Relaxed structures: LiFeCl4

In LiFeCl4, every Cl atom was replaced by F, Br or I. Each began in the structure of LiFeCl4, and the atoms and the lattice relaxed within its symmetry.

LiFeCl4 (I-4), spin-polarized, relaxed in PBEsol:
{"group": "I-4", "cell": {"a": 5.656, "c": 10.13}, "sites": [["Cl", "8g", 0.2226, 0.2724, 0.8725], ["Fe", "2d", 0, 0.5, 0.75], ["Li", "2a", 0, 0, 0]]}

LiFeCl4 (I-4), spin-polarized, relaxed in HSE06 (doubtful: it relaxed to a cell whose proportions differ from the given one's by over 8%):
{"group": "I-4", "cell": {"a": 6.01, "c": 10.162}, "sites": [["Cl", "8g", 0.1974, 0.2706, 0.873], ["Fe", "2d", 0, 0.5, 0.75], ["Li", "2a", 0, 0, 0]]}

LiFeCl4 (I-4), spin-polarized, relaxed in HISS (doubtful: it relaxed to a cell whose proportions differ from the given one's by over 8%):
{"group": "I-4", "cell": {"a": 5.972, "c": 10.103}, "sites": [["Cl", "8g", 0.1992, 0.271, 0.8734], ["Fe", "2d", 0, 0.5, 0.75], ["Li", "2a", 0, 0, 0]]}

LiFeF4 (I-4), spin-polarized, relaxed in PBEsol:
{"group": "I-4", "cell": {"a": 5.956, "c": 8.466}, "sites": [["F", "8g", 0.033, 0.2536, 0.8735], ["Fe", "2d", 0, 0.5, 0.75], ["Li", "2a", 0, 0, 0]]}

LiFeF4 (I-4), spin-polarized, relaxed in HSE06:
{"group": "I-4", "cell": {"a": 5.957, "c": 8.44}, "sites": [["F", "8g", 0.0333, 0.2537, 0.8737], ["Fe", "2d", 0, 0.5, 0.75], ["Li", "2a", 0, 0, 0]]}

LiFeF4 (I-4), spin-polarized, relaxed in HISS:
{"group": "I-4", "cell": {"a": 5.969, "c": 8.45}, "sites": [["F", "8g", 0.0211, 0.2536, 0.8733], ["Fe", "2d", 0, 0.5, 0.75], ["Li", "2a", 0, 0, 0]]}

LiFeBr4 (I-4), spin-polarized, relaxed in PBEsol:
{"group": "I-4", "cell": {"a": 5.864, "c": 10.637}, "sites": [["Br", "8g", 0.2245, 0.7401, 0.6267], ["Fe", "2d", 0, 0.5, 0.75], ["Li", "2a", 0, 0, 0]]}

LiFeBr4 (I-4), spin-polarized, relaxed in HISS:
{"group": "I-4", "cell": {"a": 6.208, "c": 10.644}, "sites": [["Br", "8g", 0.2158, 0.2746, 0.8742], ["Fe", "2d", 0, 0.5, 0.75], ["Li", "2a", 0, 0, 0]]}

LiFeI4 (I-4), spin-polarized, not the ground state, relaxed in PBEsol:
{"group": "I-4", "cell": {"a": 6.227, "c": 11.486}, "sites": [["Fe", "2d", 0, 0.5, 0.75], ["I", "8g", 0.2236, 0.7518, 0.6272], ["Li", "2a", 0, 0, 0]]}

LiFeI4 (I-4), spin-polarized, not the ground state, relaxed in HISS:
{"group": "I-4", "cell": {"a": 6.636, "c": 11.46}, "sites": [["Fe", "2d", 0, 0.5, 0.75], ["I", "8g", 0.2221, 0.7284, 0.625], ["Li", "2a", 0, 0, 0]]}

LiFeBr4 (I-4), held on the lattice of LiFeCl4, spin-polarized, relaxed in r2SCAN:
{"group": "I-4", "cell": {"a": 5.565, "c": 10.39}, "sites": [["Br", "8g", 0.2337, 0.7622, 0.6267], ["Fe", "2d", 0, 0.5, 0.75], ["Li", "2a", 0, 0, 0]]}

LiFeBr4 (I-4), held on the lattice of LiFeCl4, spin-polarized, relaxed in PBEsol:
{"group": "I-4", "cell": {"a": 5.656, "c": 10.131}, "sites": [["Br", "8g", 0.2277, 0.7596, 0.6258], ["Fe", "2d", 0, 0.5, 0.75], ["Li", "2a", 0, 0, 0]]}

LiFeBr4 (I-4), held on the lattice of LiFeCl4, spin-polarized, relaxed in HSE06 (doubtful: it relaxed to a cell whose proportions differ from the given one's by over 8%):
{"group": "I-4", "cell": {"a": 6.01, "c": 10.162}, "sites": [["Br", "8g", 0.2262, 0.7367, 0.6243], ["Fe", "2d", 0, 0.5, 0.75], ["Li", "2a", 0, 0, 0]]}

LiFeBr4 (I-4), held on the lattice of LiFeCl4, spin-polarized, relaxed in HISS (doubtful: it relaxed to a cell whose proportions differ from the given one's by over 8%):
{"group": "I-4", "cell": {"a": 5.973, "c": 10.113}, "sites": [["Br", "8g", 0.2255, 0.7385, 0.624], ["Fe", "2d", 0, 0.5, 0.75], ["Li", "2a", 0, 0, 0]]}
